Relaxed structures: B4C

In B4C, a fraction x of the C atoms was replaced by Ge. Every composition used one cell of 15 atoms with 3 of these sites, and the atoms and the lattice relaxed.

B4C (Cm), relaxed in PBEsol (VASP):
{"group": "Cm", "cell": {"a": 8.747, "b": 5.583, "c": 5.03, "beta": 118.74}, "sites": [["B", "2a", 0.0083, 0.5, 0.1616], ["B", "2a", 0.193, 0.5, 0.8192], ["B", "2a", 0.3104, 0, 0.1881], ["B", "2a", 0.4996, 0.5, 0.0121], ["B", "4b", 0.0607, 0.2431, 0.7012], ["B", "4b", 0.1684, 0.3375, 0.4945], ["B", "4b", 0.337, 0.161, 0.5161], ["B", "4b", 0.4427, 0.2545, 0.3049], ["C", "2a", 0.1215, 0, 0.8964], ["C", "2a", 0.3744, 0.5, 0.1187], ["C", "2a", 0.4967, 0, 0.8244]]}
